Relaxed structures from a DFT study of Sb on Y's site in YOF (R-3m)

They can include metastable forms and reference structures, such as a clean host or a free molecule. Learned potentials proposed many of the starting structures, and made any amorphous part.

A periodic cell (F22O22SbY21, charge +2), relaxed in r2SCAN:
66
Lattice="7.5924 -6.5752 0 -7.5924 -2.1917 6.2998 -1.8981 -7.6711 -6.2998" pbc="T T T"
F -0.031 -8.781 -5.602
Y 3.757 -13.132 -4.669
Y -1.888 -9.885 -4.638
Y 1.875 -9.877 -4.529
O 3.786 -11.063 -3.952
O -1.919 -7.65 -3.977
O 1.82 -7.633 -3.955
O 1.974 -14.18 -3.931
O -0.057 -10.928 -3.907
O 5.694 -9.788 -2.36
O -0.015 -13.183 -2.277
O -5.732 -9.877 -2.326
O 1.952 -9.869 -2.306
O -1.886 -9.577 -2.149
O -3.553 -6.716 -2.119
O -0.241 -6.733 -2.14
Sb -1.9 -7.671 -1.958
Y 5.695 -7.632 -1.783
Y -3.868 -10.973 -1.677
Y 0.078 -10.977 -1.674
Y 3.85 -10.906 -1.699
Y -5.718 -7.725 -1.693
Y 1.93 -7.715 -1.678
Y -0.021 -4.338 -1.706
F 1.983 -12.08 -0.78
F -1.92 -11.942 -0.772
F 1.806 -5.52 -0.792
F -5.706 -12.033 -0.674
F -7.575 -8.788 -0.667
F 3.804 -8.779 -0.682
F -0.009 -2.212 -0.688
F -4.009 -8.917 -0.594
F 0.242 -8.918 -0.574
F -1.877 -5.198 -0.614
F -1.889 -7.656 0.067
F -1.892 -14.212 0.634
F 0.022 -11.125 0.712
F 5.712 -7.665 0.668
F -5.749 -7.626 0.699
F 2.001 -7.594 0.746
F 3.711 -4.381 0.675
F 0.079 -4.347 0.724
F -3.825 -11.056 0.788
F -3.816 -4.346 0.752
Y -7.582 -8.751 1.65
Y -1.898 -12.063 1.726
Y -3.847 -8.799 1.73
Y 0.041 -8.776 1.715
Y 3.811 -8.748 1.75
Y -5.681 -5.496 1.748
Y -1.901 -5.422 1.732
Y 1.888 -5.473 1.773
O -1.889 -9.785 2.198
O -3.739 -6.622 2.234
O -0.06 -6.591 2.235
O 1.884 -9.862 2.275
O -7.599 -6.673 2.376
O -1.823 -3.246 2.359
O -3.804 -8.789 4.009
O 0 -8.751 4.016
O -5.686 -5.477 3.986
O -1.934 -5.47 4.011
Y -3.815 -6.588 4.536
Y -0.034 -6.561 4.532
Y -5.708 -3.293 4.544
F -1.93 -7.649 5.626

A periodic cell (F22O22SbY21), relaxed in r2SCAN:
66
Lattice="7.5924 -6.5752 0 -7.5924 -2.1917 6.2998 -1.8981 -7.6711 -6.2998" pbc="T T T"
F -0.022 -8.766 -5.621
Y 3.775 -13.141 -4.614
Y -1.885 -9.915 -4.607
Y 1.916 -9.863 -4.573
O 0.02 -10.955 -4
O 3.804 -10.99 -4.019
O -1.885 -7.677 -3.984
O 1.907 -7.669 -4.024
O 0.026 -13.154 -2.285
O -5.7 -9.876 -2.326
O 1.94 -9.866 -2.318
O 5.697 -9.861 -2.319
O -1.886 -9.838 -2.328
O -3.743 -6.606 -2.323
O -0.017 -6.61 -2.328
Sb -1.885 -7.684 -1.927
Y 5.701 -7.674 -1.753
Y -3.804 -10.962 -1.738
Y 0.039 -10.957 -1.73
Y 3.825 -10.965 -1.736
Y -5.674 -7.689 -1.738
Y 1.915 -7.688 -1.736
Y -0.009 -4.39 -1.736
F 1.935 -12.058 -0.719
F -5.699 -12.04 -0.69
F -1.89 -12.043 -0.719
F -7.563 -8.775 -0.699
F 3.816 -8.774 -0.69
F 1.884 -5.493 -0.718
F -0.01 -2.206 -0.697
F -3.927 -8.859 -0.629
F 0.157 -8.857 -0.626
F -1.884 -5.327 -0.622
F -1.877 -14.275 0.668
F -3.775 -11.012 0.698
F 0.002 -11.02 0.687
F 5.727 -7.667 0.684
F -5.713 -7.639 0.687
F 1.945 -7.64 0.697
F -3.825 -4.375 0.701
F 0.058 -4.376 0.699
F 3.791 -4.386 0.667
F -1.893 -7.668 0.875
Y -1.888 -12.066 1.724
Y -7.542 -8.753 1.69
Y -3.768 -8.763 1.723
Y -0.005 -8.756 1.723
Y 3.8 -8.775 1.724
Y -5.7 -5.472 1.736
Y -1.902 -5.501 1.73
Y 1.916 -5.484 1.742
O -1.885 -9.892 2.289
O 1.888 -9.856 2.284
O -7.59 -6.599 2.303
O -3.823 -6.566 2.302
O 0.032 -6.556 2.302
O 3.824 -6.57 2.292
O -1.882 -3.293 2.284
O -3.785 -8.774 4.005
O -0.002 -8.758 4.014
O -5.707 -5.472 4.01
O -1.904 -5.486 4.012
Y -5.698 -3.286 4.546
Y -3.809 -6.577 4.552
Y 0.008 -6.564 4.553
F -1.903 -7.668 5.614

A periodic cell (F22O22SbY21, charge +1, atomic moments summing to 0.8 μB), relaxed in r2SCAN:
66
Lattice="7.5924 -6.5752 0 -7.5924 -2.1917 6.2998 -1.8981 -7.6711 -6.2998" pbc="T T T"
F -0.015 -8.776 -5.623
Y 3.768 -13.138 -4.658
Y -1.887 -9.914 -4.642
Y 1.903 -9.862 -4.557
O 1.954 -14.213 -3.976
O 3.792 -11.026 -3.987
O -0.016 -10.944 -3.961
O -1.894 -7.668 -4.016
O 1.877 -7.647 -3.995
O 0.028 -13.16 -2.274
O -5.706 -9.876 -2.323
O 1.945 -9.868 -2.309
O 5.701 -9.851 -2.326
O -1.879 -9.696 -2.281
O -3.629 -6.672 -2.271
O -0.136 -6.684 -2.28
Sb -1.885 -7.682 -1.999
Y 5.703 -7.662 -1.764
Y -3.83 -10.97 -1.715
Y 0.064 -10.961 -1.704
Y 3.845 -10.944 -1.715
Y -5.681 -7.71 -1.719
Y 1.931 -7.704 -1.714
Y -0.016 -4.374 -1.722
F 1.978 -12.072 -0.755
F -1.901 -11.983 -0.757
F 1.844 -5.517 -0.764
F -5.693 -12.038 -0.691
F -7.563 -8.778 -0.69
F 3.811 -8.785 -0.695
F -0.01 -2.211 -0.695
F -3.913 -8.866 -0.629
F 0.153 -8.855 -0.617
F -1.88 -5.337 -0.634
F -1.879 -14.237 0.647
F 0.019 -11.065 0.685
F -3.794 -11.027 0.733
F 5.715 -7.674 0.671
F -5.713 -7.639 0.678
F 1.974 -7.626 0.711
F -3.803 -4.366 0.719
F 0.062 -4.374 0.694
F 3.754 -4.383 0.667
F -1.892 -7.664 0.753
Y -7.543 -8.755 1.649
Y -1.888 -12.07 1.727
Y -3.766 -8.765 1.719
Y -0.003 -8.751 1.714
Y 3.808 -8.77 1.733
Y -5.691 -5.479 1.744
Y -1.899 -5.502 1.727
Y 1.911 -5.481 1.758
O -1.877 -9.881 2.269
O 1.89 -9.856 2.275
O -7.584 -6.639 2.331
O -3.81 -6.579 2.295
O 0.021 -6.559 2.294
O -1.846 -3.281 2.318
O -3.782 -8.782 4.006
O -0.003 -8.751 4.014
O -5.709 -5.471 4.006
O -1.913 -5.487 4.012
Y -3.814 -6.58 4.547
Y -0.001 -6.558 4.545
Y -5.705 -3.288 4.537
F -1.911 -7.662 5.623

A periodic cell (F44O44SbY43, charge +2), relaxed in r2SCAN:
132
Lattice="-1.8981 -1.0959 12.5995 -11.3886 2.1917 -6.2998 3.7962 -10.9587 -6.2998" pbc="T T T"
O -7.594 -8.765 -10.29
O -7.593 -4.339 -8.638
O -5.934 -7.813 -8.467
Sb -7.593 -8.767 -8.273
Y -3.746 -8.824 -7.994
Y -5.723 -5.418 -7.997
F -3.887 -6.631 -7.097
F -1.896 -9.881 -6.995
F -9.47 -3.264 -7.003
F -7.59 -6.334 -6.932
F -7.586 -8.764 -6.243
F -1.937 -5.522 -5.659
F 0.01 -8.784 -5.64
F -3.721 -8.731 -5.593
F -9.543 -5.43 -5.596
F -5.631 -5.449 -5.597
F -7.632 -2.147 -5.588
F -9.51 1.114 -5.629
Y 1.872 -9.842 -4.682
Y -1.875 -9.865 -4.55
Y -3.792 -6.581 -4.581
Y 0.002 -6.584 -4.569
Y -7.582 -6.514 -4.602
Y -5.68 -3.276 -4.561
Y -7.595 0.002 -4.566
Y -9.493 -3.271 -4.545
O -5.747 -7.704 -4.095
O -1.867 -7.674 -4.002
O 1.898 -7.742 -3.973
O -7.589 -4.366 -4.02
O -3.784 -4.388 -4.002
O -5.687 -1.094 -4.02
O -9.562 -1.056 -3.946
O -5.68 -9.861 -2.32
O -1.895 -9.881 -2.286
O -7.576 -6.565 -2.312
O -3.804 -6.598 -2.334
O 0.024 -6.569 -2.29
O -9.461 -3.284 -2.275
O -5.679 -3.293 -2.293
O -1.885 -3.288 -2.304
O -7.547 -0.029 -2.328
O -3.779 0.003 -2.303
O 2.142 -9.995 -2.165
O -11.379 0.277 -2.163
Y -9.465 -7.67 -1.796
Y -5.686 -7.675 -1.782
Y -0.002 -4.387 -1.768
Y -1.896 -1.104 -1.77
Y -1.885 -7.676 -1.744
Y 1.93 -7.601 -1.7
Y -7.572 -4.392 -1.732
Y -3.785 -4.395 -1.742
Y -9.412 -1.106 -1.686
Y -5.655 -1.111 -1.742
F 0.092 -8.812 -0.789
F -7.587 -8.769 -0.713
F -3.789 -8.761 -0.691
F -9.489 -5.5 -0.699
F -5.666 -5.482 -0.682
F -1.905 -5.49 -0.7
F -7.554 -2.185 -0.674
F -3.771 -2.197 -0.691
F 0.012 -2.189 -0.694
F -9.27 0.976 -0.628
F -0.041 -10.919 0.7
F -9.478 -7.699 0.662
F -5.708 -7.681 0.655
F -1.848 -7.687 0.662
F -7.596 -4.432 0.698
F -3.757 -4.364 0.719
F 0.003 -4.377 0.663
F -9.489 -1.161 0.696
F -5.63 -1.083 0.715
F -1.872 -1.086 0.672
Y -7.554 -8.747 1.623
Y 0.005 -2.23 1.625
Y -3.794 -8.769 1.729
Y 0.01 -8.762 1.711
Y -9.485 -5.481 1.723
Y -5.686 -5.487 1.734
Y -1.892 -5.484 1.74
Y -11.387 -2.19 1.706
Y -7.581 -2.204 1.733
Y -3.788 -2.196 1.732
Y -9.435 1.074 1.694
O 1.972 -9.894 2.203
O -11.382 0.076 2.199
O -1.906 -9.853 2.28
O -5.755 -9.819 2.345
O -7.586 -6.653 2.343
O -3.794 -6.59 2.277
O -0.001 -6.553 2.304
O -9.489 -3.293 2.278
O -5.693 -3.303 2.273
O -7.575 -0.003 2.273
O -1.819 -3.258 2.35
O -3.714 0.042 2.35
O -3.79 -8.786 4.009
O 0.037 -8.779 3.96
O -5.707 -5.475 4.012
O -1.92 -5.486 4.013
O -11.401 -2.155 3.955
O -7.596 -2.184 4
O -3.836 -2.214 3.971
Y -1.885 -9.857 4.533
Y -9.5 -3.251 4.543
Y -11.38 0.021 4.5
Y -3.805 -6.594 4.555
Y 0.007 -6.576 4.554
Y -5.717 -3.296 4.557
Y -1.966 -3.307 4.605
Y -3.832 -0.054 4.606
Y -7.597 0.006 4.562
F 0 -4.298 5.511
F 0.015 -10.953 5.602
F -1.871 -7.685 5.599
F -7.636 -4.381 5.609
F -3.799 -4.38 5.604
F -9.512 -1.081 5.601
F -5.694 -1.097 5.617
F -2.093 -1.216 5.658
F 0.017 -6.568 6.972
F -1.891 -3.352 7
F -5.706 -3.303 6.967
F -7.636 0.011 6.999
Y -3.806 -4.403 8.023
Y -5.706 -1.093 8.025
Y -1.941 -1.122 7.991
O -1.906 -5.508 8.566
O -3.806 -2.202 8.559
O -1.904 -1.1 10.278

A periodic cell (F44O44SbY43), relaxed in r2SCAN:
132
Lattice="-1.8981 -1.0959 12.5995 -11.3886 2.1917 -6.2998 3.7962 -10.9587 -6.2998" pbc="T T T"
O -7.587 -8.772 -10.262
O -5.718 -7.694 -8.623
O -7.588 -4.375 -8.61
Sb -7.588 -8.774 -8.204
Y -3.79 -8.789 -8.018
Y -5.706 -5.476 -8.018
F -1.898 -9.872 -6.981
F -3.815 -6.591 -7
F -9.477 -3.301 -6.975
F -7.587 -6.417 -6.917
F -0.001 -8.771 -5.613
F -3.759 -8.745 -5.587
F -9.523 -5.47 -5.582
F -5.652 -5.469 -5.586
F -1.901 -5.484 -5.616
F -7.588 -2.193 -5.605
F -9.508 1.104 -5.596
F -7.588 -8.769 -5.387
Y -5.699 -9.859 -4.558
Y -1.901 -9.867 -4.553
Y 1.863 -9.846 -4.602
Y -7.586 -6.589 -4.554
Y -3.779 -6.572 -4.55
Y 0.003 -6.576 -4.557
Y -5.684 -3.293 -4.555
Y -7.583 -0.008 -4.565
Y -9.48 -3.3 -4.549
O -5.656 -7.655 -3.982
O -1.878 -7.674 -3.99
O 1.899 -7.68 -4.007
O -7.584 -4.382 -3.996
O -3.782 -4.379 -3.989
O -9.489 -1.102 -4.001
O -5.684 -1.102 -4.007
O -5.689 -9.865 -2.277
O -1.892 -9.872 -2.281
O 1.934 -9.886 -2.322
O -7.585 -6.58 -2.275
O -3.773 -6.572 -2.273
O 0.016 -6.583 -2.278
O -9.481 -3.292 -2.276
O -5.683 -3.293 -2.28
O -1.885 -3.289 -2.281
O -11.383 0.028 -2.321
O -7.567 -0.014 -2.311
O -3.79 -0.002 -2.286
Y -9.488 -7.67 -1.73
Y -5.679 -7.67 -1.732
Y -1.883 -7.678 -1.722
Y 1.919 -7.669 -1.717
Y -7.583 -4.389 -1.727
Y -3.781 -4.384 -1.723
Y 0.006 -4.396 -1.73
Y -9.465 -1.095 -1.718
Y -5.679 -1.104 -1.732
Y -1.891 -1.099 -1.736
F -7.581 -8.768 -0.677
F -3.787 -8.77 -0.675
F 0.028 -8.785 -0.697
F -9.488 -5.492 -0.675
F -5.683 -5.482 -0.676
F -1.885 -5.482 -0.671
F -7.583 -2.189 -0.681
F -3.778 -2.191 -0.675
F 0.008 -2.203 -0.681
F -9.34 1.009 -0.621
F -0.026 -10.937 0.712
F -9.487 -7.704 0.701
F -5.685 -7.672 0.693
F -1.887 -7.676 0.692
F -7.589 -4.391 0.688
F -3.788 -4.386 0.697
F 0.009 -4.392 0.691
F -9.492 -1.136 0.71
F -5.684 -1.1 0.692
F -1.868 -1.087 0.697
Y -3.789 -8.772 1.743
Y -0.004 -8.764 1.75
Y -7.548 -8.75 1.697
Y -9.484 -5.483 1.733
Y -5.688 -5.477 1.741
Y -1.899 -5.488 1.747
Y -11.384 -2.205 1.744
Y -7.59 -2.195 1.739
Y -3.795 -2.196 1.732
Y 0.007 -2.243 1.7
O -5.69 -9.863 2.296
O -1.907 -9.863 2.306
O 1.871 -9.848 2.32
O -7.582 -6.584 2.295
O -3.794 -6.581 2.299
O -0.005 -6.566 2.312
O -9.482 -3.299 2.299
O -5.694 -3.295 2.291
O -1.888 -3.293 2.295
O -11.385 -0.038 2.318
O -7.584 -0.006 2.3
O -3.788 0 2.296
O -3.8 -8.772 4.018
O -0.009 -8.762 4.026
O -5.697 -5.482 4.015
O -1.906 -5.479 4.02
O -11.384 -2.208 4.023
O -7.592 -2.194 4.016
O -3.809 -2.206 3.987
Y -1.902 -9.863 4.568
Y -3.8 -6.58 4.573
Y -0.001 -6.571 4.577
Y -9.487 -3.291 4.572
Y -5.699 -3.293 4.568
Y -1.912 -3.285 4.58
Y -11.383 -0.005 4.569
Y -7.589 -0.001 4.572
Y -3.794 -0.022 4.58
F -0.004 -10.959 5.616
F -1.902 -7.673 5.625
F -7.597 -4.393 5.617
F -3.796 -4.381 5.616
F 0.004 -4.363 5.598
F -9.494 -1.096 5.625
F -5.685 -1.104 5.618
F -2.037 -1.183 5.678
F 0.005 -6.575 6.987
F -5.691 -3.295 6.985
F -1.887 -3.33 7.01
F -7.59 -0.003 6.99
Y -3.79 -4.386 8.043
Y -5.69 -1.099 8.039
Y -1.884 -1.093 8.042
O -1.899 -5.497 8.604
O -3.797 -2.197 8.598
O -1.893 -1.098 10.325

A periodic cell (F44O44SbY43, charge +1, atomic moments summing to 0.8 μB), relaxed in r2SCAN:
132
Lattice="-1.8981 -1.0959 12.5995 -11.3886 2.1917 -6.2998 3.7962 -10.9587 -6.2998" pbc="T T T"
O -7.586 -8.775 -10.3
O -5.838 -7.766 -8.581
O -7.586 -4.373 -8.611
Sb -7.586 -8.777 -8.286
Y -3.773 -8.812 -8.001
Y -5.714 -5.457 -8.002
F -1.901 -9.877 -6.984
F -3.856 -6.62 -7.046
F -9.469 -3.302 -6.981
F -7.586 -6.444 -6.931
F 0.002 -8.779 -5.624
F -3.752 -8.748 -5.593
F -9.52 -5.467 -5.59
F -5.65 -5.471 -5.595
F -1.921 -5.502 -5.633
F -7.605 -2.18 -5.59
F -9.502 1.097 -5.609
F -7.583 -8.771 -5.521
Y 1.863 -9.846 -4.651
Y -5.699 -9.859 -4.573
Y -7.58 -6.594 -4.57
Y -3.782 -6.578 -4.554
Y 0.001 -6.582 -4.558
Y -5.683 -3.297 -4.55
Y -7.582 -0.011 -4.558
Y -1.899 -9.869 -4.546
Y -9.477 -3.302 -4.54
O -5.668 -7.667 -4.002
O -1.873 -7.679 -3.995
O 1.898 -7.713 -3.988
O -7.583 -4.39 -4.001
O -3.781 -4.385 -3.993
O -9.52 -1.089 -3.969
O -5.684 -1.104 -4.005
O 2.055 -9.954 -2.283
O -5.687 -9.863 -2.287
O -1.889 -9.881 -2.278
O -7.576 -6.584 -2.282
O -3.769 -6.58 -2.285
O 0.025 -6.585 -2.28
O -9.469 -3.291 -2.269
O -5.68 -3.296 -2.278
O -1.882 -3.292 -2.288
O -7.563 -0.021 -2.305
O -3.784 -0.004 -2.289
O -11.379 0.162 -2.277
Y -9.481 -7.667 -1.754
Y -1.887 -1.103 -1.759
Y -5.67 -7.67 -1.747
Y -1.879 -7.681 -1.729
Y 1.931 -7.646 -1.704
Y -7.575 -4.4 -1.728
Y -3.778 -4.391 -1.727
Y 0.006 -4.402 -1.746
Y -9.438 -1.103 -1.696
Y -5.666 -1.112 -1.731
F -7.578 -8.773 -0.685
F -3.782 -8.772 -0.677
F 0.072 -8.809 -0.742
F -9.484 -5.496 -0.677
F -5.67 -5.483 -0.671
F -1.885 -5.486 -0.675
F -7.572 -2.189 -0.67
F -3.773 -2.195 -0.675
F 0.011 -2.204 -0.687
F -9.359 1.02 -0.632
F -0.021 -10.936 0.704
F -9.482 -7.701 0.687
F -5.685 -7.677 0.683
F -1.864 -7.686 0.68
F -7.586 -4.413 0.702
F -3.769 -4.377 0.715
F 0.014 -4.393 0.68
F -9.489 -1.14 0.704
F -5.659 -1.095 0.709
F -1.87 -1.092 0.687
Y -7.542 -8.751 1.649
Y -3.786 -8.775 1.742
Y 0.006 -8.768 1.744
Y -9.48 -5.484 1.735
Y -5.683 -5.481 1.745
Y -1.891 -5.491 1.75
Y 0.01 -2.251 1.653
Y -11.383 -2.202 1.738
Y -7.588 -2.197 1.745
Y -3.79 -2.199 1.74
O -1.903 -9.863 2.297
O 1.894 -9.857 2.297
O -5.718 -9.846 2.323
O -7.578 -6.622 2.321
O -3.79 -6.588 2.294
O 0.001 -6.565 2.311
O -9.482 -3.303 2.295
O -5.689 -3.297 2.292
O -1.851 -3.282 2.325
O -11.381 -0.021 2.293
O -7.586 -0.005 2.292
O -3.755 0.018 2.325
O -3.799 -8.78 4.018
O 0 -8.765 4.012
O -5.701 -5.484 4.019
O -1.909 -5.482 4.023
O -11.387 -2.206 4.007
O -7.59 -2.194 4.017
O -3.812 -2.21 3.993
Y -11.376 -0.008 4.543
Y -1.898 -9.862 4.555
Y -3.801 -6.588 4.57
Y 0.004 -6.575 4.572
Y -9.489 -3.28 4.566
Y -5.706 -3.299 4.571
Y -1.934 -3.294 4.599
Y -7.594 0 4.566
Y -3.806 -0.043 4.599
F 0.003 -10.96 5.61
F -1.895 -7.677 5.621
F -7.611 -4.396 5.618
F -3.793 -4.38 5.614
F 0.006 -4.326 5.558
F -9.496 -1.098 5.621
F -5.682 -1.103 5.62
F -2.01 -1.172 5.664
F 0.012 -6.576 6.984
F -5.697 -3.3 6.982
F -1.883 -3.333 7.001
F -7.608 -0.001 7.001
Y -3.793 -4.39 8.039
Y -5.688 -1.102 8.039
Y -1.877 -1.092 8.024
O -1.901 -5.504 8.588
O -3.789 -2.198 8.581
O -1.887 -1.099 10.314

A periodic cell (F22O22SbY21, charge +2), relaxed in HSE06:
66
Lattice="7.5924 -6.5752 0 -7.5924 -2.1917 6.2998 -1.8981 -7.6711 -6.2998" pbc="T T T"
F -0.035 -8.78 -5.594
Y 3.752 -13.13 -4.667
Y -1.887 -9.889 -4.635
Y 1.876 -9.877 -4.518
O -1.917 -7.648 -3.986
O 1.978 -14.178 -3.923
O 3.786 -11.068 -3.946
O -0.057 -10.927 -3.898
O 1.816 -7.632 -3.947
O 5.694 -9.78 -2.365
O -0.016 -13.185 -2.279
O 1.958 -9.871 -2.308
O -1.885 -9.566 -2.16
O -3.546 -6.722 -2.129
O -0.249 -6.739 -2.15
Sb -1.902 -7.67 -1.972
Y 5.697 -7.626 -1.795
Y -3.875 -10.971 -1.681
Y 0.085 -10.976 -1.675
Y 3.858 -10.905 -1.704
Y -5.719 -7.732 -1.696
Y 1.933 -7.72 -1.682
Y -0.024 -4.332 -1.709
F 1.99 -12.084 -0.79
F -1.92 -11.936 -0.784
F 1.802 -5.524 -0.801
F -5.708 -12.033 -0.678
F -7.577 -8.79 -0.67
F 3.809 -8.779 -0.685
F -0.01 -2.21 -0.694
F -4.02 -8.925 -0.593
F 0.254 -8.926 -0.574
F -1.875 -5.186 -0.615
F -1.887 -7.657 0.048
F -1.894 -14.211 0.637
F 0.023 -11.134 0.72
F 5.714 -7.661 0.674
F -5.754 -7.623 0.708
F 3.706 -4.382 0.681
F 0.084 -4.344 0.734
F -3.827 -11.062 0.8
F 2.005 -7.589 0.756
F -3.819 -4.344 0.764
Y -1.898 -12.061 1.735
Y -3.85 -8.8 1.737
Y 0.043 -8.777 1.72
Y -7.577 -8.748 1.65
Y -1.903 -5.418 1.739
Y 3.808 -8.748 1.76
Y -5.68 -5.496 1.76
Y 1.888 -5.474 1.786
O -1.889 -9.781 2.2
O -3.737 -6.625 2.238
O -0.064 -6.591 2.24
O 1.883 -9.862 2.282
O -7.601 -6.678 2.384
O -1.821 -3.242 2.365
O -3.805 -8.792 4.002
O 0 -8.749 4.006
O -5.685 -5.479 3.983
O -1.935 -5.467 4.005
O -3.839 -2.208 3.97
Y -3.813 -6.592 4.524
Y -0.037 -6.562 4.521
Y -5.71 -3.294 4.534
F -1.931 -7.647 5.623

A periodic cell (F22O22SbY21, charge +1, net moment 1 μB), relaxed in HSE06:
66
Lattice="7.5924 -6.5752 0 -7.5924 -2.1917 6.2998 -1.8981 -7.6711 -6.2998" pbc="T T T"
F -0.019 -8.775 -5.614
Y 3.757 -13.131 -4.661
Y -1.888 -9.927 -4.644
Y 1.905 -9.862 -4.547
O 1.957 -14.211 -3.969
O 3.793 -11.03 -3.982
O -0.017 -10.943 -3.954
O -1.893 -7.668 -4.018
O 1.876 -7.646 -3.988
O 0.029 -13.157 -2.275
O -5.709 -9.877 -2.329
O 1.951 -9.871 -2.314
O 5.702 -9.847 -2.331
O -1.879 -9.688 -2.297
O -3.622 -6.677 -2.287
O -0.141 -6.689 -2.296
Sb -1.883 -7.682 -2.008
Y 5.702 -7.66 -1.774
Y -3.838 -10.97 -1.721
Y 0.072 -10.96 -1.708
Y 3.854 -10.94 -1.72
Y -5.684 -7.717 -1.723
Y 1.936 -7.711 -1.719
Y -0.02 -4.368 -1.727
F 1.988 -12.075 -0.764
F -1.901 -11.978 -0.767
F 1.839 -5.52 -0.774
F -5.697 -12.037 -0.692
F -7.565 -8.78 -0.694
F 3.815 -8.784 -0.696
F -0.012 -2.209 -0.699
F -3.918 -8.871 -0.632
F 0.162 -8.86 -0.619
F -1.878 -5.331 -0.637
F -1.88 -14.237 0.653
F 0.021 -11.071 0.69
F -3.795 -11.03 0.741
F 5.716 -7.672 0.681
F -5.712 -7.635 0.683
F 1.976 -7.622 0.718
F -3.804 -4.366 0.727
F 0.065 -4.376 0.7
F 3.745 -4.382 0.671
F -1.892 -7.664 0.774
Y -7.531 -8.748 1.647
Y -1.888 -12.066 1.738
Y -3.763 -8.762 1.725
Y 3.803 -8.773 1.743
Y -0.005 -8.75 1.721
Y -1.899 -5.505 1.733
Y -5.69 -5.478 1.756
Y 1.908 -5.482 1.771
O -1.877 -9.881 2.276
O 1.886 -9.856 2.281
O -7.585 -6.643 2.338
O -3.811 -6.578 2.302
O 0.023 -6.558 2.301
O -1.844 -3.28 2.323
O -3.785 -8.782 4
O -0.004 -8.752 4.007
O -5.711 -5.472 4.004
O -1.912 -5.484 4.006
Y -3.813 -6.58 4.537
Y -0.001 -6.56 4.535
Y -5.707 -3.288 4.526
F -1.912 -7.661 5.619

A periodic cell (F22O22SbY21), relaxed in HSE06:
66
Lattice="7.5924 -6.5752 0 -7.5924 -2.1917 6.2998 -1.8981 -7.6711 -6.2998" pbc="T T T"
F -0.026 -8.764 -5.612
Y 3.767 -13.138 -4.615
Y -1.886 -9.926 -4.604
Y 1.918 -9.861 -4.566
O 0.022 -10.955 -3.995
O 3.804 -10.993 -4.013
O -1.886 -7.677 -3.972
O 1.908 -7.668 -4.018
O 0.03 -13.152 -2.289
O -5.703 -9.879 -2.334
O 1.944 -9.871 -2.326
O 5.699 -9.859 -2.326
O -1.885 -9.842 -2.344
O -3.747 -6.603 -2.341
O -0.014 -6.609 -2.344
Sb -1.883 -7.684 -1.923
Y 5.7 -7.674 -1.762
Y -3.807 -10.96 -1.744
Y 0.042 -10.955 -1.736
Y 3.833 -10.96 -1.741
Y -5.675 -7.696 -1.743
Y 1.917 -7.694 -1.742
Y -0.012 -4.387 -1.742
F 1.941 -12.059 -0.728
F -5.701 -12.041 -0.695
F -1.89 -12.043 -0.726
F -7.565 -8.775 -0.703
F 3.819 -8.773 -0.693
F 1.883 -5.495 -0.727
F -0.01 -2.205 -0.702
F -3.937 -8.865 -0.631
F 0.169 -8.864 -0.628
F -1.883 -5.316 -0.625
F -1.878 -14.276 0.675
F -3.776 -11.015 0.704
F 0.004 -11.025 0.692
F 5.729 -7.665 0.692
F -5.714 -7.635 0.693
F 1.947 -7.637 0.703
F -3.828 -4.374 0.71
F 0.06 -4.377 0.704
F 3.786 -4.386 0.671
F -1.893 -7.668 0.9
Y -1.89 -12.063 1.733
Y -3.765 -8.762 1.727
Y -0.008 -8.754 1.727
Y 3.797 -8.776 1.732
Y -7.533 -8.748 1.692
Y -5.699 -5.472 1.746
Y -1.9 -5.504 1.734
Y 1.912 -5.484 1.751
O -1.884 -9.893 2.296
O 1.885 -9.856 2.289
O -7.591 -6.599 2.308
O -3.825 -6.564 2.31
O 0.035 -6.555 2.31
O 3.824 -6.568 2.298
O -1.883 -3.295 2.289
O -3.787 -8.774 3.997
O -0.003 -8.759 4.005
O -5.709 -5.472 4.006
O -1.903 -5.484 4.004
Y -3.808 -6.577 4.543
Y 0.009 -6.566 4.543
Y -5.7 -3.285 4.538
F -1.903 -7.667 5.608

A periodic cell (F22O22SbY21, charge +2), relaxed in DD-RSH-CAM:
66
Lattice="7.5924 -6.5752 0 -7.5924 -2.1917 6.2998 -1.8981 -7.6711 -6.2998" pbc="T T T"
F -0.036 -8.782 -5.59
Y 3.752 -13.132 -4.672
Y -1.885 -9.887 -4.639
Y 1.879 -9.879 -4.518
O -1.917 -7.645 -3.993
O 1.979 -14.179 -3.918
O 3.79 -11.073 -3.942
O -0.052 -10.926 -3.893
O 1.813 -7.635 -3.943
O 5.693 -9.778 -2.369
O -0.018 -13.188 -2.281
O 1.959 -9.87 -2.313
O -1.885 -9.551 -2.165
O -0.259 -6.746 -2.152
O -3.534 -6.728 -2.128
Sb -1.9 -7.669 -1.998
Y 5.694 -7.629 -1.794
Y -3.877 -10.969 -1.677
Y 0.087 -10.977 -1.671
Y 3.857 -10.903 -1.702
Y -5.718 -7.732 -1.692
Y 1.931 -7.724 -1.678
Y -0.025 -4.334 -1.705
F 1.991 -12.085 -0.801
F -1.922 -11.923 -0.792
F 1.795 -5.528 -0.814
F -5.704 -12.028 -0.68
F -7.568 -8.791 -0.667
F 3.802 -8.783 -0.687
F -0.006 -2.216 -0.694
F -4.049 -8.942 -0.577
F 0.282 -8.944 -0.557
F -1.875 -5.154 -0.603
F -1.885 -7.659 -0.027
F -1.893 -14.206 0.632
F 0.025 -11.146 0.723
F 5.714 -7.661 0.674
F -5.761 -7.619 0.713
F 3.705 -4.385 0.684
F 0.091 -4.337 0.741
F -3.827 -11.068 0.813
F 2.009 -7.583 0.765
F -3.822 -4.344 0.775
Y -7.578 -8.747 1.646
Y -1.898 -12.061 1.734
Y -3.86 -8.808 1.741
Y 0.051 -8.779 1.725
Y -1.903 -5.404 1.744
Y 3.806 -8.747 1.757
Y -5.683 -5.497 1.761
Y 1.89 -5.472 1.789
O -1.887 -9.775 2.201
O -3.736 -6.628 2.24
O -0.068 -6.59 2.242
O 1.882 -9.863 2.287
O -7.604 -6.679 2.391
O -1.822 -3.237 2.369
O -3.805 -8.792 4.004
O 0 -8.749 4.01
O -5.683 -5.478 3.98
O -1.937 -5.467 4.006
O -3.84 -2.208 3.965
Y -3.813 -6.591 4.526
Y -0.037 -6.56 4.523
Y -5.708 -3.294 4.537
F -1.933 -7.648 5.622
